Relaxed structures: PbTiO3

Biaxial strain was applied to PbTiO3 in the (110) plane. Positive strain is tensile. The atoms and the rest of the lattice relaxed, so that the only stress is the imposed one.

PbTiO3 (P4mm), -2% biaxial strain in the (110) plane, relaxed in PBEsol (Quantum ESPRESSO) (doubtful):
{"group": "Cmm2", "cell": {"a": 5.352, "b": 5.524, "c": 4.174}, "sites": [["O", "2b", 0, 0.5, 0.0047], ["O", "4c", 0.25, 0.25, 0.497], ["Pb", "2a", 0, 0, 0.1124], ["Ti", "2b", 0, 0.5, 0.579]]}

PbTiO3 (P4mm), -2% biaxial strain in the (110) plane, relaxed in optB88-vdW (VASP):
{"group": "Cmm2", "cell": {"a": 5.393, "b": 5.566, "c": 4.198}, "sites": [["O", "2b", 0, 0.5, 0.0056], ["O", "4c", 0.25, 0.25, 0.4979], ["Pb", "2a", 0, 0, 0.1106], ["Ti", "2b", 0, 0.5, 0.5782]]}

PbTiO3 (P4mm), -2% biaxial strain in the (110) plane, relaxed in PBE (CP2K) (doubtful: it relaxed to a cell whose proportions differ from the given one's by over 8%):
{"group": "Cmm2", "cell": {"a": 5.342, "b": 5.499, "c": 4.637}, "sites": [["O", "2b", 0, 0.5, 0.9752], ["O", "4c", 0.25, 0.25, 0.4898], ["Pb", "2a", 0, 0, 0.1393], ["Ti", "2b", 0, 0.5, 0.5961]]}

PbTiO3 (P4mm), -1% biaxial strain in the (110) plane, relaxed in optB88-vdW (VASP):
{"group": "Cmm2", "cell": {"a": 5.448, "b": 5.533, "c": 4.241}, "sites": [["O", "2b", 0, 0.5, 0.0016], ["O", "4c", 0.25, 0.25, 0.4961], ["Pb", "2a", 0, 0, 0.1161], ["Ti", "2b", 0, 0.5, 0.5802]]}

PbTiO3 (P4mm), -1% biaxial strain in the (110) plane, relaxed in PBE (CP2K) (doubtful: it relaxed to a cell whose proportions differ from the given one's by over 8%):
{"group": "Cmm2", "cell": {"a": 5.396, "b": 5.474, "c": 4.684}, "sites": [["O", "2b", 0, 0.5, 0.9711], ["O", "4c", 0.25, 0.25, 0.4891], ["Pb", "2a", 0, 0, 0.1443], ["Ti", "2b", 0, 0.5, 0.5967]]}

PbTiO3 (P4mm), +1% biaxial strain in the (110) plane, relaxed in optB88-vdW (VASP):
{"group": "Cmm2", "cell": {"a": 5.475, "b": 5.558, "c": 4.327}, "sites": [["O", "2b", 0, 0.5, 0.0064], ["O", "4c", 0.25, 0.25, 0.5068], ["Pb", "2a", 0, 0, 0.8733], ["Ti", "2b", 0, 0.5, 0.4167]]}

PbTiO3 (P4mm), +1% biaxial strain in the (110) plane, relaxed in PBE (CP2K) (doubtful: it relaxed to a cell whose proportions differ from the given one's by over 8%):
{"group": "Cmm2", "cell": {"a": 5.43, "b": 5.505, "c": 4.779}, "sites": [["O", "2b", 0, 0.5, 0.0371], ["O", "4c", 0.25, 0.25, 0.5121], ["Pb", "2a", 0, 0, 0.846], ["Ti", "2b", 0, 0.5, 0.4024]]}

PbTiO3 (P4mm), +2% biaxial strain in the (110) plane, relaxed in PBEsol (Quantum ESPRESSO) (doubtful):
{"group": "Cmm2", "cell": {"a": 5.407, "b": 5.57, "c": 4.344}, "sites": [["O", "2b", 0, 0.5, 0.0118], ["O", "4c", 0.25, 0.25, 0.5085], ["Pb", "2a", 0, 0, 0.866], ["Ti", "2b", 0, 0.5, 0.4149]]}

PbTiO3 (P4mm), +2% biaxial strain in the (110) plane, relaxed in optB88-vdW (VASP):
{"group": "Cmm2", "cell": {"a": 5.449, "b": 5.613, "c": 4.369}, "sites": [["O", "2b", 0, 0.5, 0.0104], ["O", "4c", 0.25, 0.25, 0.5079], ["Pb", "2a", 0, 0, 0.8682], ["Ti", "2b", 0, 0.5, 0.4154]]}

PbTiO3 (P4mm), +2% biaxial strain in the (110) plane, relaxed in PBE (CP2K) (doubtful: it relaxed to a cell whose proportions differ from the given one's by over 8%):
{"group": "Cmm2", "cell": {"a": 5.411, "b": 5.56, "c": 4.826}, "sites": [["O", "2b", 0, 0.5, 0.0415], ["O", "4c", 0.25, 0.25, 0.5126], ["Pb", "2a", 0, 0, 0.8409], ["Ti", "2b", 0, 0.5, 0.4023]]}

PbTiO3 (P4mm), +2% biaxial strain in the (110) plane, other dimensions held, relaxed in optB88-vdW (VASP):
{"group": "Cmm2", "cell": {"a": 5.503, "b": 5.613, "c": 4.369}, "sites": [["O", "2b", 0, 0.5, 0.0117], ["O", "4c", 0.25, 0.25, 0.5082], ["Pb", "2a", 0, 0, 0.8657], ["Ti", "2b", 0, 0.5, 0.416]]}

PbTiO3 (P4mm), +2% biaxial strain in the (110) plane, other dimensions held, relaxed in PBE (CP2K) (doubtful: it relaxed to a cell whose proportions differ from the given one's by over 8%):
{"group": "Cmm2", "cell": {"a": 5.451, "b": 5.56, "c": 4.826}, "sites": [["O", "2b", 0, 0.5, 0.0426], ["O", "4c", 0.25, 0.25, 0.5127], ["Pb", "2a", 0, 0, 0.8391], ["Ti", "2b", 0, 0.5, 0.4028]]}
